Crystal record: Ti2ZrRh (P4/mmm)

This crystal was built from Hf2ZrRh (P4/mmm) by replacing Hf by Ti.

The geometry is from r2SCAN (our DFT code, 500 eV cutoff) under symmetry constraints. Single-point runs followed with RPA@r2SCAN (VASP). Values from the hybrid HSE06 (our DFT code) and PBEsol (our DFT code) follow a separate relaxation.

Computing times, on virtual CPUs of a shared AMD EPYC server
Method | k-points | One run
r2SCAN (our DFT code) | 12×12×6 | 36 s on 1 CPU
r2SCAN (VASP) | 12×12×6 | not given
PBEsol (our DFT code) | 12×12×6 | 23 s on 1 CPU
MS2 (VASP) | 12×12×6 | not given
HSE06 (our DFT code) | 10×10×5 | 39 s on 4 CPUs
RPA@r2SCAN (VASP) | n/a | not given
One run is the wall time to compute the 4-atom cell from scratch, at fixed geometry with those k-points, plus any analysis of its bands, orbitals and charges, which differs between methods. The RPA's time for a cell covers about twenty starts of its program, on the primitive cell and several k-meshes, which count as one run.

The RPA's numerical error is about 5 meV per atom in a crystal with a clear gap and 15 in one without, or at times three times that, so it doesn't resolve smaller differences. The Fermi velocity is from interpolated bands, which at times puts it 10 to 20% too low. HSE06 tends to make a metal's bands too wide and its moments too large, so a GGA is often nearer to measurement. The density of states is a broadened average over interpolated bands, and can be 20% or more from the value at the Fermi level itself.

Property | r2SCAN | HSE06 | PBEsol | RPA@r2SCAN
Formation energy (eV/atom) | −0.425 | −0.458 | −0.411 | −0.384
Volume per atom (Å³) | 17.21 | 17.10 | 16.68 | n/a
Bulk modulus (GPa) | n/a | 142 | 138 | n/a
Density of states at E_F (states/eV per atom) | 1.03 | 0.70 | 1.05 | n/a
Shear modulus (GPa) | n/a | 51 | 47 | n/a
Debye temperature from elasticity (K) | n/a | 349 | 336 | n/a
Highest phonon at Γ (cm⁻¹) | 257 | 274 | 251 | n/a
Mean Fermi velocity (10⁵ m/s) | 2.8 | 3.2 | 2.9 | n/a

It has no band gap in r2SCAN. It has none in HSE06 either.

At 0 K, r2SCAN finds no imaginary vibration at the zone centre.

data_Ti2ZrRh
_symmetry_space_group_name_H-M 'P4/mmm'
_symmetry_Int_Tables_number 123
_cell_length_a 3.124
_cell_length_b 3.124
_cell_length_c 7.051
_cell_angle_alpha 90
_cell_angle_beta 90
_cell_angle_gamma 90
loop_
_atom_site_label
_atom_site_fract_x
_atom_site_fract_y
_atom_site_fract_z
Zr1 0.5 0.5 0
Rh1 0.5 0.5 0.5
Ti1 0 0 0.284